Relaxed structures: CrP

The outermost plane of Cr on both faces of a (100) film of CrP was replaced by V, Mn or Mo. The film has 24 atoms in its cell. They relaxed, at the in-plane lattice that an earlier step gave it.

A (100) film of CrP, about 9 Å thick, spin-polarized, relaxed in PBEsol:
24
Lattice="10.5103 0 0 0 3.0094 0 0 0 20.5235" pbc="T T F"
P 3.244 0 6.391
P 1.016 1.505 6.387
Cr 7.967 0 6.535
Cr 4.989 1.505 6.684
P 6.162 0 7.893
Cr 0.144 0 8.023
P 8.886 1.505 7.953
Cr 2.605 1.505 8.083
Cr 7.921 0 9.466
Cr 5.262 1.505 9.451
P 3.525 0 9.552
P 0.886 1.505 9.592
P 6.141 0 10.932
P 8.78 1.505 10.972
Cr 0.006 0 11.072
Cr 2.666 1.505 11.058
Cr 7.86 0 12.441
Cr 5.399 1.505 12.501
P 3.631 0 12.571
P 0.907 1.505 12.63
Cr 10.244 0 13.839
Cr 2.712 1.505 13.988
P 6.272 0 14.136
P 8.499 1.505 14.133

A (100) film of CrP, about 9 Å thick, with V for the outermost Cr, spin-polarized, relaxed in r2SCAN (doubtful):
24
Lattice="10.5103 0 0 0 3.0094 0 0 0 20.7751" pbc="T T F"
P 3.359 0 6.286
P 0.913 1.505 6.443
V 7.805 0 6.538
V 5.162 1.505 6.585
Cr 2.65 1.505 8.037
P 8.875 1.505 7.964
Cr 0.073 0 8.069
P 6.107 0 8.081
P 3.537 0 9.6
Cr 7.959 0 9.59
P 0.909 1.505 9.619
Cr 5.257 1.505 9.631
Cr 0.002 0 11.144
P 6.164 0 11.156
Cr 2.704 1.505 11.185
P 8.792 1.505 11.175
Cr 7.906 0 12.738
P 0.852 1.505 12.695
Cr 5.328 1.505 12.706
P 3.62 0 12.811
V 10.417 0 14.19
V 2.549 1.505 14.237
P 6.168 0 14.332
P 8.614 1.505 14.489

A (100) film of CrP, about 9 Å thick, with Mn for the outermost Cr, spin-polarized, relaxed in PBEsol:
24
Lattice="10.5103 0 0 0 3.0094 0 0 0 20.7751" pbc="T T F"
P 3.18 0 6.485
P 1.068 1.505 6.484
Mn 7.99 0 6.716
Mn 4.941 1.505 6.838
P 6.145 0 8.016
Cr 0.164 0 8.133
P 8.896 1.505 8.087
Cr 2.596 1.505 8.209
Cr 7.926 0 9.591
Cr 5.273 1.505 9.594
P 3.534 0 9.675
P 0.894 1.505 9.706
P 6.15 0 11.069
P 8.789 1.505 11.1
Cr 0.018 0 11.181
Cr 2.671 1.505 11.184
Cr 7.851 0 12.566
Cr 5.419 1.505 12.642
P 3.641 0 12.688
P 0.89 1.505 12.759
Mn 10.196 0 13.937
Mn 2.734 1.505 14.059
P 6.323 0 14.291
P 8.435 1.505 14.29

A (100) film of CrP, about 9 Å thick, with Mo for the outermost Cr, relaxed in PBEsol:
24
Lattice="10.5103 0 0 0 3.0094 0 0 0 20.7751" pbc="T T F"
P 3.22 0 6.38
P 1.084 1.505 6.482
Mo 7.721 0 6.625
Mo 5.121 1.505 6.677
P 8.911 1.505 7.984
Cr 0.192 0 8.121
P 6.078 0 8.172
Cr 2.657 1.505 8.172
Cr 7.958 0 9.553
P 3.499 0 9.697
P 0.938 1.505 9.671
Cr 5.227 1.505 9.671
P 6.194 0 11.104
Cr 10.482 0 11.104
P 8.754 1.505 11.078
Cr 2.703 1.505 11.222
Cr 7.912 0 12.604
P 0.823 1.505 12.604
Cr 5.447 1.505 12.654
P 3.656 0 12.791
Mo 10.377 0 14.098
Mo 2.466 1.505 14.15
P 6.339 0 14.293
P 8.475 1.505 14.396

A (100) film of CrP, about 9 Å thick, with Mo for the outermost Cr, relaxed in r2SCAN:
24
Lattice="10.5103 0 0 0 3.0094 0 0 0 20.7751" pbc="T T F"
P 3.226 0 6.328
P 1.076 1.505 6.463
Mo 7.717 0 6.584
Mo 5.131 1.505 6.637
P 8.894 1.505 7.959
Cr 0.182 0 8.1
P 6.078 0 8.143
Cr 2.662 1.505 8.144
Cr 7.948 0 9.562
P 0.938 1.505 9.65
P 3.506 0 9.687
Cr 5.249 1.505 9.666
P 6.193 0 11.125
Cr 10.504 0 11.109
P 8.761 1.505 11.088
Cr 2.692 1.505 11.213
Cr 7.917 0 12.631
P 0.823 1.505 12.632
Cr 5.437 1.505 12.676
P 3.639 0 12.816
Mo 10.386 0 14.138
Mo 2.461 1.505 14.191
P 6.332 0 14.312
P 8.482 1.505 14.447
